Relaxed structures from a DFT study of P on Si's site in ZrSiO4 (I41/amd)

They can include metastable forms and reference structures, such as a clean host or a free molecule. Learned potentials proposed many of the starting structures, and made any amorphous part.

A periodic cell (O168PSi41Zr42, charge -1), relaxed in r2SCAN:
252
Lattice="-13.2452 0 5.988 -6.6226 -13.2452 0 3.3113 3.3113 14.9701" pbc="T T T"
O -4.522 -8.304 0.314
Si -3.303 -4.957 0.748
O -6.49 -12.771 1.165
O -6.491 -10.411 1.168
O -9.923 -12.821 1.809
P -5.618 -11.591 1.766
O -3.309 -6.18 1.814
O -3.301 -3.735 1.817
Si -6.616 -4.971 2.241
Zr -3.306 -1.631 2.252
O -7.828 -8.281 2.651
O -5.392 -8.29 2.66
O -5.404 -1.657 2.669
O -1.204 -1.649 2.65
O -12.043 -11.589 3.337
O -7.838 -4.97 3.309
O -5.397 -4.967 3.31
O -7.93 -11.589 3.491
Si -6.615 -8.282 3.732
Zr -9.928 -4.972 3.737
Zr -3.306 -4.963 3.732
Si -6.623 -1.657 3.744
Zr -9.854 -11.589 3.784
O -9.948 -9.477 4.172
O -3.308 -7.052 4.162
O -9.93 -7.049 4.172
O -9.941 -2.888 4.163
O -3.303 -2.885 4.17
O -3.326 -0.455 4.171
O -13.266 -9.49 4.827
O -6.606 -9.478 4.82
O -13.236 -7.053 4.808
O -6.624 -7.051 4.795
O -6.613 -2.883 4.809
O 0.017 -0.455 4.821
O -6.643 -0.445 4.825
Zr -6.76 -11.589 5.132
Si -9.94 -8.269 5.245
Zr -13.238 -4.97 5.236
Zr -6.619 -4.972 5.237
Si -9.923 -1.661 5.229
Si -3.315 -1.664 5.243
Zr -13.314 -11.591 5.25
O -17.779 -11.59 5.45
O -15.431 -11.592 5.691
O -11.231 -11.588 5.709
O -11.15 -4.967 5.662
O -8.711 -4.968 5.662
O -4.528 -4.964 5.657
O -2.087 -4.962 5.659
O -8.771 -11.587 5.78
O -11.16 -8.265 6.318
O -8.723 -8.276 6.319
O -4.529 -8.261 6.307
O -15.327 -8.24 6.303
O -8.705 -1.693 6.302
O -4.534 -1.668 6.317
O -2.097 -1.655 6.319
O -11.146 -1.63 6.3
Zr -13.246 -8.28 6.74
Zr -6.629 -8.298 6.725
Si -9.93 -4.966 6.735
Si -3.309 -4.962 6.728
Zr -13.236 -1.653 6.732
Zr -6.623 -1.656 6.738
Si -16.75 -11.59 6.781
Si -10.026 -11.587 6.78
O -13.272 -10.362 7.185
O -6.649 -10.353 7.164
O -13.238 -6.179 7.154
O -6.625 -6.192 7.155
O -6.619 -3.752 7.157
O -13.229 -3.738 7.158
O -6.649 0.429 7.185
O -0.024 0.42 7.165
O -16.409 -10.335 7.826
O -9.934 -6.185 7.81
O -3.308 -6.183 7.795
O -9.934 -3.747 7.806
O -3.312 -3.746 7.806
O -9.785 0.402 7.829
O -10 -10.365 7.852
O -3.376 0.435 7.85
Si -13.251 -11.59 8.245
Si -6.646 -11.589 8.207
Zr -16.532 -8.288 8.232
Zr -9.937 -8.279 8.241
Zr -3.323 -8.281 8.206
Si -13.237 -4.962 8.229
Si -6.623 -4.972 8.226
Zr -9.91 -1.643 8.234
Zr -3.311 -1.649 8.238
O -5.414 -8.274 8.649
O -12.013 -1.641 8.648
O -12.021 -8.267 8.668
O -7.854 -8.271 8.661
O -14.453 -8.248 8.664
O -7.829 -1.684 8.665
O -5.395 -1.663 8.666
O -1.223 -1.66 8.663
O -18.666 -11.591 9.298
O -12.03 -11.589 9.321
O -14.459 -4.964 9.298
O -12.02 -4.966 9.304
O -7.841 -4.968 9.303
O -5.404 -4.969 9.3
O -1.234 1.655 9.301
O 1.198 1.654 9.291
O -14.435 -11.59 9.359
Si -13.238 -8.268 9.739
Si -6.631 -8.278 9.724
Zr -9.932 -4.965 9.726
Zr -3.311 -4.964 9.714
Si -6.613 -1.663 9.737
Si -0.001 -1.656 9.728
Si -13.237 -1.649 9.719
Zr -3.317 1.659 9.747
Zr -16.49 -11.591 9.765
O -3.343 -7.055 10.114
O -16.545 -9.495 10.164
O -9.933 -9.493 10.175
O -9.935 -7.053 10.163
O -9.929 -2.882 10.156
O -3.31 -2.877 10.157
O -9.919 -0.443 10.168
O -3.308 -0.436 10.172
O -13.242 -9.489 10.81
O -6.636 -9.497 10.798
O -13.238 -7.05 10.812
O -6.633 -7.059 10.799
O -13.244 -2.88 10.784
O -6.615 -2.881 10.811
O -6.616 -0.444 10.811
O -0.002 -0.436 10.802
Si -16.556 -8.269 11.222
Si -9.938 -8.271 11.237
Si -3.339 -8.282 11.168
Zr -13.242 -4.956 11.227
Zr -6.623 -4.971 11.225
Si -9.93 -1.666 11.231
Si -3.308 -1.66 11.232
Zr -6.613 1.656 11.242
Zr -0.006 1.657 11.213
O -17.791 -11.596 11.598
O -4.532 -4.96 11.643
O -2.095 -4.97 11.642
O 2.085 1.645 11.636
O -15.34 -11.597 11.668
O -11.15 -4.966 11.655
O -8.711 -4.967 11.655
O -4.527 1.657 11.664
O -2.088 1.657 11.661
O -15.336 -8.27 12.295
O -11.154 -8.27 12.311
O -8.719 -8.27 12.311
O -4.554 -8.28 12.252
O -11.147 -1.676 12.303
O -8.71 -1.666 12.303
O -4.525 -1.665 12.307
O -2.089 -1.661 12.304
Si -16.605 -11.597 12.699
Zr -13.244 -8.272 12.729
Zr -6.645 -8.281 12.727
Si -9.931 -4.969 12.727
Si -3.313 -4.96 12.714
Zr -6.62 -1.661 12.73
Zr -13.245 -1.633 12.714
Zr 0.005 -1.649 12.724
Si -3.305 1.658 12.733
O -6.621 -10.367 13.144
O -6.619 -6.189 13.146
O -13.244 -3.74 13.143
O 0.006 0.44 13.147
O -13.243 -10.37 13.152
O -13.244 -6.18 13.151
O -6.616 -3.753 13.152
O -6.617 0.432 13.152
O -16.586 -10.377 13.773
O -9.929 -10.368 13.804
O -9.929 -6.188 13.8
O -3.332 -6.186 13.779
O -9.928 -3.751 13.8
O -3.298 -3.75 13.797
O -9.963 0.432 13.783
O -3.307 0.436 13.8
Zr -3.342 -8.281 14.097
Zr -9.929 -8.277 14.241
Si -13.242 -4.957 14.218
Si -6.615 -4.973 14.224
Zr -9.936 -1.66 14.218
Zr -3.304 -1.655 14.223
Si -6.625 1.654 14.222
Si 0.006 1.66 14.22
O -14.474 -8.28 14.639
O -12.031 -8.277 14.642
O -5.388 -8.279 14.632
O -12.025 -1.658 14.647
O -7.839 -1.661 14.646
O -5.398 -1.664 14.648
O -1.213 -1.646 14.646
O -7.827 -8.277 14.653
O -14.464 -4.957 15.288
O -12.022 -4.957 15.29
O -7.836 -4.969 15.294
O -5.389 -4.98 15.287
O -7.853 1.649 15.282
O -5.404 1.65 15.293
O -1.214 1.655 15.292
O 1.232 1.667 15.285
Si -13.253 -8.279 15.712
Si -6.595 -8.278 15.73
Zr -9.928 -4.973 15.722
Zr -3.301 -4.973 15.718
Si -6.62 -1.666 15.719
Zr -9.952 1.649 15.693
Zr -3.307 1.66 15.726
O -16.591 -9.506 16.099
O -9.943 -9.495 16.147
O -9.943 -7.062 16.146
O -9.929 -2.877 16.14
O -3.295 -2.883 16.139
O -9.933 -0.439 16.134
O -3.308 -0.442 16.138
O -13.249 -9.505 16.772
O -13.249 -7.053 16.773
O -6.611 -7.047 16.779
O -13.244 -2.872 16.792
O -6.616 -2.886 16.788
O -6.623 -0.442 16.786
Si -9.925 -8.279 17.233
Zr -13.242 -4.968 17.211
Zr -6.617 -4.992 17.224
Si -9.93 -1.656 17.21
Zr -6.626 1.655 17.211
O -11.149 -4.959 17.636
O -8.715 -4.97 17.64
O -4.528 1.644 17.636
O -8.722 1.655 17.624
O -15.366 -8.281 18.208
O -11.165 -8.278 18.291
O -11.149 -1.653 18.282
O -8.711 -1.655 18.282
Zr -13.238 -8.279 18.704
Si -9.933 -4.97 18.715
Si -9.94 1.645 18.695
O -13.225 -6.162 19.108
O -13.25 -3.733 19.137
O -6.605 2.851 19.107
O -9.927 0.436 19.779
O -9.957 2.87 19.763
Si -13.234 -4.962 20.201
O -12.017 -1.645 20.632

A periodic cell (O64PSi15Zr16, charge +1), relaxed in HSE06:
96
Lattice="6.6226 -6.6226 5.988 6.6226 6.6226 5.988 -6.6226 -6.6226 5.988" pbc="T T T"
O -1.213 -1.661 2.663
O 1.213 -1.66 2.663
Si 0 -1.652 3.746
Zr 3.357 1.655 3.727
O 3.314 -2.872 4.162
O 3.31 -0.436 4.162
O 0 -2.865 4.825
O 0 -0.42 4.807
Zr 0.001 -4.968 5.24
Si 3.312 -1.655 5.24
O 2.095 1.655 5.625
O -4.548 -4.968 5.674
O -2.102 -4.967 5.655
O 2.103 -4.968 5.655
O 4.548 -4.967 5.674
O 4.528 1.655 5.654
O 2.095 -1.653 6.317
O 4.532 -1.659 6.317
Si -3.315 -4.968 6.734
Si 3.316 -4.967 6.734
Zr 0 -1.661 6.74
Si 3.303 1.655 6.724
Zr 6.623 -1.611 6.753
Zr 6.623 4.922 6.753
O 0 -6.184 7.158
O 6.622 -6.141 7.244
O 0.001 -3.751 7.158
O 6.624 -3.792 7.247
O 6.623 0.446 7.155
O 6.623 2.865 7.156
O -3.305 -6.181 7.817
O 3.307 -6.18 7.817
O -3.307 -3.755 7.817
O 3.306 -3.755 7.817
O 3.301 0.442 7.804
O 3.301 2.868 7.804
Zr -3.307 -8.283 8.234
Zr 3.307 -8.283 8.234
Si 0 -4.967 8.227
P 6.623 -4.967 8.234
Zr 3.307 -1.652 8.233
Si 6.623 1.655 8.241
O -1.213 -8.29 8.664
O 1.214 -8.29 8.664
O 5.41 -1.651 8.651
O 7.836 -1.65 8.651
O -1.213 -1.646 8.664
O 1.214 -1.646 8.664
O 5.448 -4.968 9.222
O 7.798 -4.97 9.222
O -1.21 -4.967 9.312
O 1.211 -4.967 9.312
O 5.406 1.655 9.31
O 7.84 1.655 9.31
Si 0 -8.287 9.744
Zr 3.267 -4.967 9.714
Si 6.623 -1.66 9.734
Si 0 -1.648 9.744
Zr 3.317 1.655 9.727
Zr 9.929 1.655 9.728
O 3.309 -9.495 10.15
O 3.314 -7.059 10.15
O 3.314 -2.876 10.15
O 9.932 -2.876 10.15
O 3.309 -0.44 10.15
O 9.937 -0.44 10.15
O 0 -9.496 10.842
O 0 -7.063 10.813
O 0 -2.872 10.814
O 6.623 -2.893 10.793
O 0 -0.439 10.842
O 6.623 -0.448 10.814
Zr 0 -11.59 11.189
Si 3.311 -8.278 11.228
Zr 0 -4.967 11.227
Si 3.311 -1.657 11.228
Si 9.935 -1.657 11.228
Zr 6.623 -4.968 11.267
O 2.095 -4.968 11.642
O 4.528 -4.967 11.613
O 2.091 -8.281 12.306
O 4.528 -8.277 12.306
O 2.092 -1.653 12.305
O 4.528 -1.659 12.306
O 8.718 -1.658 12.306
O 11.154 -1.654 12.306
Si 3.32 -4.968 12.712
Zr 6.623 -1.651 12.729
O 6.623 -6.177 13.141
O 6.623 -3.758 13.141
O 3.322 -6.181 13.792
O 3.322 -3.754 13.792
Zr 3.316 -8.274 14.222
Si 6.623 -4.967 14.222
O 5.413 -4.967 15.303
O 7.833 -4.967 15.303

A periodic cell (O64PSi15Zr16, net moment 1 μB), relaxed in HSE06:
96
Lattice="6.6226 -6.6226 5.988 6.6226 6.6226 5.988 -6.6226 -6.6226 5.988" pbc="T T T"
O -1.232 -1.661 2.706
O 1.234 -1.661 2.706
Zr 3.357 1.653 3.728
Si 0.001 -1.653 3.754
O 3.317 -2.88 4.164
O 3.311 -0.432 4.165
O 0 -2.867 4.836
O 0 -0.418 4.817
Zr 0.001 -4.969 5.244
Si 3.309 -1.657 5.233
O 2.09 1.655 5.63
O -4.545 -4.968 5.672
O -2.102 -4.97 5.655
O 2.103 -4.97 5.656
O 4.546 -4.968 5.672
O 4.518 1.65 5.65
O 2.091 -1.656 6.309
O 4.521 -1.66 6.318
Si -3.315 -4.969 6.733
Si 3.316 -4.968 6.733
Zr 0 -1.659 6.741
Zr 6.622 -1.619 6.747
Si 3.3 1.653 6.723
Zr 6.622 4.95 6.751
O 6.625 2.806 7.142
O 0.001 -6.178 7.161
O 6.623 -6.092 7.245
O 0 -3.749 7.163
O 6.621 0.413 7.171
O 6.623 -3.757 7.259
O -3.301 -6.175 7.819
O 3.301 -6.175 7.82
O -3.306 -3.753 7.811
O 3.308 -3.752 7.809
O 3.301 0.438 7.801
O 3.293 2.859 7.809
Zr -3.32 -8.285 8.22
Zr 3.321 -8.286 8.218
Si 0.001 -4.965 8.234
P 6.623 -4.941 8.238
Zr 3.309 -1.653 8.23
Si 6.623 1.636 8.241
O -1.216 -8.288 8.668
O 1.217 -8.288 8.668
O 5.406 -1.652 8.658
O 7.839 -1.651 8.656
O -1.215 -1.646 8.651
O 1.216 -1.647 8.652
O 5.449 -4.948 9.235
O 7.796 -4.947 9.235
O -1.215 -4.968 9.309
O 1.217 -4.966 9.309
O 5.407 1.645 9.319
O 7.839 1.644 9.318
Si 0.001 -8.285 9.745
Zr 3.266 -4.969 9.715
Si 6.623 -1.658 9.735
Si 0 -1.649 9.733
Zr 3.314 1.655 9.725
Zr 9.931 1.654 9.727
O 3.331 -2.878 10.143
O 9.914 -2.877 10.142
O 3.323 -0.442 10.142
O 9.922 -0.441 10.142
O 3.306 -9.502 10.152
O 3.313 -7.055 10.152
O 0.001 -9.502 10.835
O 0.002 -7.06 10.813
O 0 -2.885 10.775
O 6.623 -2.892 10.791
O 0.001 -0.417 10.795
O 6.623 -0.441 10.809
Zr 0 -11.602 11.19
Si 3.314 -8.279 11.221
Zr -0.001 -4.949 11.246
Si 3.341 -1.659 11.225
Si 9.905 -1.659 11.225
Zr 6.624 -4.964 11.267
O 2.105 -4.975 11.638
O 4.533 -4.968 11.618
O 2.103 -8.284 12.307
O 4.532 -8.278 12.297
O 2.164 -1.659 12.32
O 4.57 -1.657 12.289
O 8.676 -1.657 12.289
O 11.082 -1.657 12.32
Si 3.323 -4.97 12.712
Zr 6.623 -1.651 12.741
O 6.622 -6.179 13.146
O 6.623 -3.76 13.142
O 3.322 -6.184 13.789
O 3.331 -3.764 13.797
Zr 3.315 -8.276 14.221
Si 6.623 -4.968 14.224
O 5.409 -4.964 15.3
O 7.836 -4.964 15.3

A periodic cell (O64PSi15Zr16, charge -1), relaxed in HSE06:
96
Lattice="6.6226 -6.6226 5.988 6.6226 6.6226 5.988 -6.6226 -6.6226 5.988" pbc="T T T"
O 1.228 -1.651 2.666
O -1.199 -1.65 2.651
Si 0.007 -1.66 3.738
Zr 3.388 1.656 3.783
O 3.318 -2.871 4.18
O 3.332 -0.442 4.186
O -0.017 -2.881 4.813
O 0.03 -0.463 4.819
Zr -0.099 -4.966 5.279
Si 3.322 -1.66 5.256
O -4.539 -4.966 5.446
O 2.093 1.656 5.611
O -2.196 -4.967 5.695
O 2.081 -4.967 5.679
O 4.526 -4.966 5.651
O 4.534 1.656 5.675
O 2.103 -1.666 6.323
O 4.546 -1.667 6.322
Si 3.315 -4.966 6.747
Zr 0.004 -1.644 6.727
Zr 6.636 -1.65 6.745
Si 3.276 1.656 6.718
Zr 6.636 4.963 6.746
Si -3.518 -4.966 6.785
O -0.021 -6.183 7.165
O 6.754 -6.146 7.15
O 6.754 -3.786 7.151
O -0.021 -3.749 7.165
O 6.62 0.436 7.174
O 6.619 2.877 7.173
P 7.627 -4.966 7.743
O -3.182 -6.216 7.839
O 3.324 -6.194 7.804
O -3.182 -3.717 7.839
O 3.324 -3.739 7.804
O 3.291 0.433 7.789
O 3.292 2.88 7.789
Zr -3.288 -8.265 8.245
Zr 3.317 -8.262 8.243
Si 0.011 -4.966 8.244
Zr 3.317 -1.671 8.242
Si 6.606 1.657 8.247
O 5.424 -1.66 8.64
O -1.209 -8.284 8.661
O 1.22 -8.28 8.655
O 1.22 -1.653 8.655
O 7.85 -1.659 8.654
O -1.209 -1.649 8.662
O -1.19 -4.966 9.347
O 1.215 -4.966 9.314
O 7.836 -4.967 9.288
O 5.385 1.656 9.317
O 7.804 1.657 9.337
O 5.326 -4.966 9.492
Si 0.007 -8.273 9.729
Si 0.007 -1.66 9.729
Si 6.63 -1.65 9.727
Zr 3.297 1.657 9.708
Zr 3.424 -4.966 9.763
Zr 9.874 1.657 9.756
O 3.336 -9.485 10.131
O 3.336 -0.448 10.13
O 3.296 -7.071 10.161
O 3.297 -2.861 10.161
O 9.954 -2.868 10.174
O 9.94 -0.439 10.168
O -0.016 -9.494 10.798
O 0.01 -7.07 10.82
O 0.01 -2.863 10.82
O 6.652 -2.847 10.807
O -0.016 -0.439 10.798
O 6.606 -0.428 10.801
Zr -0.049 -11.589 11.089
Zr 6.497 -4.966 11.109
Si 3.32 -8.287 11.226
Zr 0.03 -4.966 11.222
Si 3.32 -1.645 11.227
Si 9.945 -1.649 11.243
O 2.055 -4.966 11.69
O 4.49 -4.966 11.772
O 2.102 -8.319 12.302
O 4.533 -8.252 12.304
O 4.533 -1.68 12.303
O 2.101 -1.614 12.302
O 8.726 -1.644 12.311
O 11.169 -1.642 12.31
Zr 6.626 -1.666 12.715
Si 3.247 -4.966 12.781
O 6.58 -6.203 13.118
O 6.58 -3.73 13.118
O 3.238 -6.19 13.843
O 3.238 -3.743 13.843
Si 6.572 -4.966 14.149
Zr 3.334 -8.29 14.234
O 7.787 -4.966 15.218
O 5.363 -4.966 15.252

A periodic cell (O64PSi15Zr16, net moment 1 μB), relaxed in HSE06:
96
Lattice="6.6226 -6.6226 5.988 6.6226 6.6226 5.988 -6.6226 -6.6226 5.988" pbc="T T T"
O -1.215 -1.66 2.667
O 1.216 -1.659 2.668
Si 0 -1.656 3.747
Zr 3.36 1.657 3.73
O 3.299 -2.869 4.154
O 3.291 -0.438 4.152
O 0.001 -2.871 4.82
O 0 -0.419 4.801
Zr -0.001 -4.966 5.237
Si 3.28 -1.653 5.24
O 2.09 1.654 5.628
O 4.519 1.662 5.649
O -4.544 -4.968 5.672
O -2.102 -4.965 5.658
O 2.103 -4.965 5.657
O 4.544 -4.967 5.672
O 2.048 -1.654 6.301
O 4.454 -1.655 6.334
Si -3.315 -4.967 6.734
Si 3.316 -4.967 6.734
Si 3.301 1.657 6.723
Zr 6.624 4.921 6.746
Zr 0 -1.661 6.752
Zr 6.624 -1.635 6.754
O 6.623 0.509 7.14
O 0.001 -6.186 7.162
O 0.001 -3.759 7.159
O 6.623 -3.849 7.245
O 6.623 2.904 7.174
O 6.623 -6.186 7.259
O -3.309 -6.183 7.812
O 3.309 -6.183 7.812
O -3.302 -3.762 7.823
O 3.302 -3.762 7.824
O 3.29 0.451 7.808
O 3.301 2.872 7.799
Zr -3.311 -8.285 8.228
Zr 3.311 -8.285 8.231
Si 0 -4.971 8.234
P 6.623 -5 8.236
Zr 3.323 -1.647 8.217
Si 6.623 1.676 8.24
O -1.217 -8.29 8.65
O 1.217 -8.29 8.649
O 5.388 -1.653 8.7
O 7.858 -1.653 8.7
O -1.217 -1.649 8.669
O 1.217 -1.648 8.669
O 5.45 -4.991 9.233
O 7.796 -4.992 9.233
O -1.214 -4.968 9.31
O 1.215 -4.968 9.31
O 5.407 1.666 9.318
O 7.839 1.666 9.318
Si 0.001 -8.287 9.731
Zr 3.264 -4.966 9.721
Si 0 -1.65 9.745
Si 6.623 -1.66 9.744
Zr 3.319 1.655 9.724
Zr 9.928 1.655 9.721
O 3.325 -9.493 10.143
O 3.332 -7.059 10.14
O 3.313 -2.88 10.153
O 9.933 -2.88 10.152
O 3.306 -0.432 10.156
O 9.941 -0.432 10.156
O 0 -9.52 10.791
O 0 -7.048 10.768
O 0 -2.875 10.813
O 6.623 -2.898 10.805
O 0 -0.435 10.838
O 6.623 -0.446 10.828
Zr 0 -11.577 11.19
Si 3.344 -8.276 11.227
Si 3.311 -1.656 11.222
Si 9.935 -1.656 11.222
Zr 0.001 -4.989 11.254
Zr 6.622 -4.974 11.272
O 2.104 -4.961 11.638
O 4.533 -4.968 11.617
O 2.169 -8.278 12.321
O 4.574 -8.277 12.289
O 2.095 -1.651 12.303
O 4.529 -1.658 12.299
O 8.717 -1.658 12.3
O 11.15 -1.651 12.304
Si 3.322 -4.965 12.711
Zr 6.622 -1.655 12.727
O 6.623 -6.176 13.144
O 6.624 -3.757 13.148
O 3.333 -6.172 13.796
O 3.321 -3.75 13.787
Zr 3.3 -8.27 14.203
Si 6.623 -4.968 14.226
O 5.408 -4.971 15.301
O 7.838 -4.971 15.3

A periodic cell (O64PSi15Zr16, charge -2, net moment 1 μB), relaxed in HSE06:
96
Lattice="6.6226 -6.6226 5.988 6.6226 6.6226 5.988 -6.6226 -6.6226 5.988" pbc="T T T"
O 1.235 -1.658 2.674
O -1.199 -1.641 2.656
Si 0.01 -1.657 3.739
Zr 3.391 1.659 3.781
O 3.311 -2.87 4.178
O 3.311 -0.44 4.173
O -0.019 -2.881 4.809
O 0.032 -0.455 4.812
Zr -0.103 -4.958 5.281
Si 3.29 -1.654 5.254
O -4.534 -4.967 5.445
O 2.085 1.658 5.611
O -2.194 -4.968 5.698
O 2.079 -4.967 5.679
O 4.521 -4.971 5.653
O 4.521 1.667 5.67
O 2.057 -1.666 6.305
O 4.466 -1.638 6.341
Si 3.313 -4.965 6.747
Zr 6.64 -1.662 6.748
Zr 0.006 -1.642 6.735
Si 3.268 1.661 6.717
Zr 6.638 4.962 6.739
Si -3.518 -4.976 6.79
O 6.749 -3.87 7.136
O -0.021 -6.183 7.171
O 6.784 -6.196 7.16
O -0.022 -3.754 7.167
O 6.588 0.508 7.159
O 6.62 2.917 7.188
P 7.638 -5 7.74
O -3.159 -6.228 7.834
O 3.323 -6.194 7.802
O -3.168 -3.734 7.849
O 3.312 -3.743 7.806
O 3.274 0.448 7.796
O 3.288 2.886 7.783
Zr -3.291 -8.266 8.245
Zr 3.325 -8.261 8.239
Zr 3.333 -1.667 8.224
Si 6.598 1.685 8.248
Si 0.011 -4.966 8.25
O -1.21 -8.287 8.647
O 1.225 -8.28 8.641
O -1.211 -1.652 8.661
O 1.221 -1.652 8.656
O 5.4 -1.655 8.692
O 7.87 -1.656 8.699
O -1.19 -4.965 9.349
O 1.22 -4.965 9.311
O 7.843 -4.98 9.286
O 5.382 1.676 9.329
O 7.799 1.665 9.342
O 5.32 -4.964 9.497
Si 0.009 -8.272 9.716
Si 0.007 -1.661 9.727
Si 6.63 -1.648 9.737
Zr 3.293 1.655 9.708
Zr 3.413 -4.963 9.765
Zr 9.872 1.655 9.755
O 3.357 -9.485 10.117
O 3.334 -0.443 10.134
O 3.306 -7.074 10.159
O 3.293 -2.867 10.165
O 9.953 -2.871 10.177
O 9.945 -0.431 10.172
O -0.015 -9.514 10.751
O 0.012 -7.053 10.774
O 0.011 -2.865 10.818
O 6.657 -2.849 10.819
O -0.017 -0.434 10.79
O 6.607 -0.424 10.816
Zr -0.049 -11.574 11.105
Zr 6.496 -4.969 11.107
Si 3.354 -8.294 11.225
Zr 0.025 -4.985 11.242
Si 3.324 -1.647 11.221
Si 9.945 -1.647 11.238
O 2.061 -4.961 11.685
O 4.492 -4.968 11.777
O 2.184 -8.35 12.323
O 4.58 -8.252 12.287
O 4.54 -1.685 12.294
O 2.113 -1.616 12.304
O 8.724 -1.64 12.305
O 11.162 -1.642 12.31
Zr 6.628 -1.665 12.715
Si 3.246 -4.968 12.781
O 6.578 -6.197 13.12
O 6.579 -3.729 13.123
O 3.24 -6.186 13.846
O 3.236 -3.744 13.841
Zr 3.321 -8.298 14.217
Si 6.568 -4.965 14.155
O 7.785 -4.965 15.219
O 5.356 -4.965 15.252

A periodic cell (O64PSi15Zr16, charge +1), relaxed in DD-RSH-CAM:
96
Lattice="6.6226 -6.6226 5.988 6.6226 6.6226 5.988 -6.6226 -6.6226 5.988" pbc="T T T"
O -1.205 -1.663 2.663
O 1.206 -1.662 2.663
Si 0 -1.651 3.746
Zr 3.361 1.655 3.726
O 3.314 -2.865 4.162
O 3.312 -0.443 4.162
O 0 -2.856 4.824
O 0 -0.427 4.807
Zr 0.001 -4.968 5.24
Si 3.313 -1.655 5.24
O 2.102 1.655 5.627
O -4.541 -4.968 5.673
O -2.111 -4.967 5.655
O 2.112 -4.968 5.655
O 4.542 -4.967 5.673
O 4.52 1.655 5.654
O 2.103 -1.653 6.317
O 4.524 -1.656 6.317
Si -3.316 -4.968 6.734
Si 3.317 -4.968 6.734
Zr 0.001 -1.662 6.74
Si 3.303 1.655 6.724
Zr 6.623 -1.607 6.754
Zr 6.623 4.918 6.754
O 0 -6.176 7.158
O 0 -3.759 7.158
O 6.623 0.453 7.155
O 6.623 2.858 7.156
O 6.622 -6.133 7.251
O 6.624 -3.801 7.253
O -3.304 -6.173 7.817
O 3.305 -6.173 7.817
O -3.305 -3.762 7.817
O 3.305 -3.762 7.816
O 3.301 0.449 7.804
O 3.301 2.861 7.804
Zr -3.307 -8.283 8.234
Zr 3.308 -8.283 8.233
Si 0 -4.967 8.227
P 6.623 -4.967 8.234
Zr 3.308 -1.652 8.233
Si 6.623 1.655 8.241
O -1.205 -8.289 8.664
O 1.206 -8.289 8.664
O -1.205 -1.646 8.664
O 1.206 -1.646 8.664
O 5.418 -1.649 8.651
O 7.828 -1.649 8.651
O 5.457 -4.967 9.216
O 7.789 -4.969 9.216
O -1.202 -4.967 9.312
O 1.203 -4.967 9.312
O 5.414 1.655 9.31
O 7.832 1.655 9.31
Si 0 -8.287 9.744
Zr 3.263 -4.967 9.713
Si 6.623 -1.662 9.734
Si 0 -1.648 9.744
Zr 3.317 1.655 9.728
Zr 9.928 1.655 9.729
O 3.309 -9.487 10.15
O 3.311 -7.066 10.15
O 3.311 -2.869 10.15
O 9.934 -2.869 10.15
O 3.309 -0.447 10.15
O 9.937 -0.447 10.15
O 0 -9.489 10.841
O 0 -7.07 10.813
O 0 -2.865 10.814
O 6.623 -2.886 10.794
O 6.623 -0.457 10.813
O 0 -0.446 10.841
Zr 0 -11.59 11.188
Si 3.311 -8.278 11.228
Zr 0 -4.967 11.227
Si 3.311 -1.657 11.228
Si 9.935 -1.657 11.228
Zr 6.623 -4.968 11.268
O 2.103 -4.968 11.642
O 4.521 -4.968 11.615
O 2.099 -8.278 12.305
O 4.52 -8.276 12.306
O 2.099 -1.656 12.305
O 4.52 -1.659 12.305
O 8.726 -1.659 12.305
O 11.147 -1.657 12.305
Si 3.32 -4.968 12.712
Zr 6.623 -1.65 12.728
O 6.623 -6.169 13.141
O 6.623 -3.766 13.14
O 3.322 -6.173 13.792
O 3.322 -3.762 13.792
Zr 3.316 -8.275 14.222
Si 6.623 -4.967 14.222
O 5.421 -4.967 15.303
O 7.824 -4.967 15.304
